Relaxed structures: AgCuAl

In AgCuAl at 3 GPa, every Al atom was replaced by Co or In. Each began in the structure of AgCuAl, and the atoms and the lattice relaxed at 3 GPa within its symmetry.

AgCuCo (I4mm), at 3 GPa, spin-polarized, relaxed in PBEsol (GPAW):
{"group": "I4mm", "cell": {"a": 2.622, "c": 11.101}, "sites": [["Ag", "2a", 0, 0, 0.3335], ["Co", "2a", 0, 0, 0.0099], ["Cu", "2a", 0, 0, 0.6566]]}

AgCuIn (Imm2), at 3 GPa, relaxed in PBEsol (GPAW):
{"group": "Imm2", "cell": {"a": 3.283, "b": 3.285, "c": 8.902}, "sites": [["Ag", "2a", 0, 0, 0.3227], ["Cu", "2a", 0, 0, 0.6704], ["In", "2a", 0, 0, 0.0069]]}
